Relaxed structures: K2PbGeBr6

In K2PbGeBr6 at 3 GPa, every K atom was replaced by Na, Rb or Cs. Each began in the structure of K2PbGeBr6, and the atoms and the lattice relaxed at 3 GPa within its symmetry.

K2PbGeBr6 (R3), at 3 GPa, relaxed in r2SCAN (our DFT code):
{"group": "R3", "cell": {"a": 7.882, "c": 17.466}, "sites": [["Br", "9b", 0.0037, 0.3985, 0.5409], ["Br", "9b", 0.0377, 0.6247, 0.0399], ["Ge", "3a", 0, 0, 0.2838], ["K", "3a", 0, 0, 0.0203], ["K", "3a", 0, 0, 0.5207], ["Pb", "3a", 0, 0, 0.7792]]}

K2PbGeBr6 (R3), at 3 GPa, relaxed in optB88-vdW (CP2K):
{"group": "R3", "cell": {"a": 8.016, "c": 16.699}, "sites": [["Br", "9b", 0.0137, 0.3941, 0.5408], ["Br", "9b", 0.0265, 0.741, 0.3746], ["Ge", "3a", 0, 0, 0.2792], ["K", "3a", 0, 0, 0.0246], ["K", "3a", 0, 0, 0.5247], ["Pb", "3a", 0, 0, 0.7718]]}

Na2PbGeBr6 (R3), at 3 GPa, relaxed in r2SCAN (our DFT code):
{"group": "R3", "cell": {"a": 7.077, "c": 19.592}, "sites": [["Br", "9b", 0.0012, 0.3423, 0.5537], ["Br", "9b", 0.0383, 0.6886, 0.0499], ["Ge", "3a", 0, 0, 0.2931], ["Na", "3a", 0, 0, 0.4813], ["Na", "3a", 0, 0, 0.9739], ["Pb", "3a", 0, 0, 0.7872]]}

Na2PbGeBr6 (R3), at 3 GPa, relaxed in PBEsol (our DFT code):
{"group": "R3", "cell": {"a": 7.048, "c": 19.332}, "sites": [["Br", "9b", 0.0136, 0.3345, 0.7805], ["Br", "9b", 0.0193, 0.646, 0.2836], ["Ge", "3a", 0, 0, 0.7063], ["Na", "3a", 0, 0, 0.0256], ["Na", "3a", 0, 0, 0.5166], ["Pb", "3a", 0, 0, 0.213]]}

Na2PbGeBr6 (R3), at 3 GPa, relaxed in optB88-vdW (CP2K):
{"group": "R3", "cell": {"a": 7.055, "c": 19.737}, "sites": [["Br", "9b", 0.0008, 0.3293, 0.5556], ["Br", "9b", 0.0389, 0.7006, 0.0515], ["Ge", "3a", 0, 0, 0.2927], ["Na", "3a", 0, 0, 0.4761], ["Na", "3a", 0, 0, 0.9695], ["Pb", "3a", 0, 0, 0.7868]]}

Rb2PbGeBr6 (R-3), at 3 GPa, relaxed in r2SCAN (our DFT code) (doubtful: two programs disagree under PBEsol):
{"group": "R-3", "cell": {"a": 7.958, "c": 17.74}, "sites": [["Br", "18f", 0.0172, 0.5923, 0.7494], ["Ge", "3a", 0, 0, 0], ["Pb", "3b", 0, 0, 0.5], ["Rb", "6c", 0, 0, 0.2475]]}

Rb2PbGeBr6 (started in R-3), at 3 GPa, relaxed in PBEsol (our DFT code) (doubtful: two programs disagree under PBEsol):
{"group": "R3", "cell": {"a": 7.892, "c": 17.443}, "sites": [["Br", "9b", 0.0175, 0.5943, 0.0342], ["Br", "9b", 0.0901, 0.3514, 0.8683], ["Ge", "3a", 0, 0, 0.2847], ["Pb", "3a", 0, 0, 0.7847], ["Rb", "3a", 0, 0, 0.0377], ["Rb", "3a", 0, 0, 0.5316]]}

Rb2PbGeBr6 (R-3), at 3 GPa, relaxed in optB88-vdW (CP2K):
{"group": "R-3", "cell": {"a": 8.079, "c": 17.251}, "sites": [["Br", "18f", 0.0184, 0.6034, 0.7502], ["Ge", "3a", 0, 0, 0], ["Pb", "3b", 0, 0, 0.5], ["Rb", "6c", 0, 0, 0.2484]]}

Cs2PbGeBr6 (R-3), at 3 GPa, relaxed in r2SCAN (our DFT code):
{"group": "R-3", "cell": {"a": 7.93, "c": 18.661}, "sites": [["Br", "18f", 0.0139, 0.5547, 0.7479], ["Cs", "6c", 0, 0, 0.2501], ["Ge", "3a", 0, 0, 0], ["Pb", "3b", 0, 0, 0.5]]}

Cs2PbGeBr6 (started in R-3), at 3 GPa, relaxed in PBEsol (our DFT code):
{"group": "R3", "cell": {"a": 7.879, "c": 18.204}, "sites": [["Br", "9b", 0.0152, 0.5633, 0.033], ["Br", "9b", 0.1186, 0.3485, 0.8696], ["Cs", "3a", 0, 0, 0.0344], ["Cs", "3a", 0, 0, 0.5349], ["Ge", "3a", 0, 0, 0.2846], ["Pb", "3a", 0, 0, 0.7846]]}

Cs2PbGeBr6 (R-3), at 3 GPa, relaxed in optB88-vdW (CP2K):
{"group": "R-3", "cell": {"a": 8.044, "c": 18.319}, "sites": [["Br", "18f", 0.0153, 0.5687, 0.7487], ["Cs", "6c", 0, 0, 0.2507], ["Ge", "3a", 0, 0, 0], ["Pb", "3b", 0, 0, 0.5]]}
